Tetragonal K3SiH7 from first principles

K3SiH7 was modelled from K3SiF7 (P4/mbm) by replacing F by H.

We optimised the atoms and lattice with plane-wave r2SCAN in VASP, keeping the symmetry. We then ran the hybrid HSE06@PBE (GPAW) on the result. For comparison we relaxed it with PBEsol (GPAW) and the machine-learned potential SevenNet-l3i5.

Computing times, on virtual CPUs of a shared Intel Xeon server
Method | k-points | One run
r2SCAN (VASP) | 3×3×4 | not given
r2SCAN (GPAW) | 3×3×4 | 4.8 min on 2 CPUs
PBEsol (GPAW) | 3×3×4 | 3 min on 2 CPUs
HSE06@PBE (GPAW) | 2×2×2 | 2 min on 2 CPUs
SevenNet-l3i5 | n/a | 1.2 s on 1 CPU
One run is the wall time to compute the 22-atom cell from scratch, at fixed geometry with those k-points, plus any analysis of its bands, orbitals and charges, which differs between methods.

data_K3SiH7
_symmetry_space_group_name_H-M 'P4/mbm'
_symmetry_Int_Tables_number 127
_cell_length_a 7.448
_cell_length_b 7.448
_cell_length_c 5.489
_cell_angle_alpha 90
_cell_angle_beta 90
_cell_angle_gamma 90
loop_
_atom_site_label
_atom_site_fract_x
_atom_site_fract_y
_atom_site_fract_z
H1 0.393 0.107 0.209
H2 0 0 0.5
H3 0.1517 0.3483 0
Si1 0 0.5 0
K1 0.1789 0.3211 0.5
K2 0 0 0

Si has 6 H at 1.60 to 1.61 Å.

Band gap (eV): r2SCAN gives 3.53, HSE06@PBE gives 4.05, PBEsol gives 2.90
Formation energy (eV/atom): r2SCAN gives −0.252, PBEsol gives −0.213, SevenNet-l3i5 gives −0.149
Volume per atom (Å³): r2SCAN gives 13.84, PBEsol gives 13.46, SevenNet-l3i5 gives 16.08
Bulk modulus (GPa): SevenNet-l3i5 gives 8
Harmonic-mean hole mass (m_e): r2SCAN gives 1.59, PBEsol gives 1.82

In r2SCAN the gap is nearly direct; the valence edge is mainly H s.

At 0 K, SevenNet-l3i5 finds it unstable, with imaginary vibration at the zone centre (down to 60i cm⁻¹).